Relaxed structures: TiPtSi2

Films of TiPtSi2 were cut with (010) or (100) faces. Each has the bulk's composition, and bare surfaces. Indices refer to the conventional cell of the ordered crystal (Pmn21). The in-plane lattice was held at the bulk's, and all atoms relaxed.

The (010) surface of TiPtSi2 (Pmn21), 11.3 Å film, relaxed in PBE (Quantum ESPRESSO):
16
Lattice="5.1122 0 0 0 4.0451 0 0 0 23.3161" pbc="T T F"
Si 2.827 0 6.667
Ti 0.257 0 7.144
Si 1.719 2.023 7.738
Pt 4.074 2.023 8.203
Pt 2.171 0 9.404
Si 4.691 0 9.732
Si 1.089 2.023 10.447
Ti 3.62 2.023 11.201
Ti 1.064 0 12.115
Si 3.645 0 12.869
Si 2.135 2.023 13.584
Pt 4.727 2.023 13.912
Pt 1.518 0 15.113
Si 4.275 0 15.578
Ti 2.813 2.023 16.172
Si 0.271 2.023 16.649
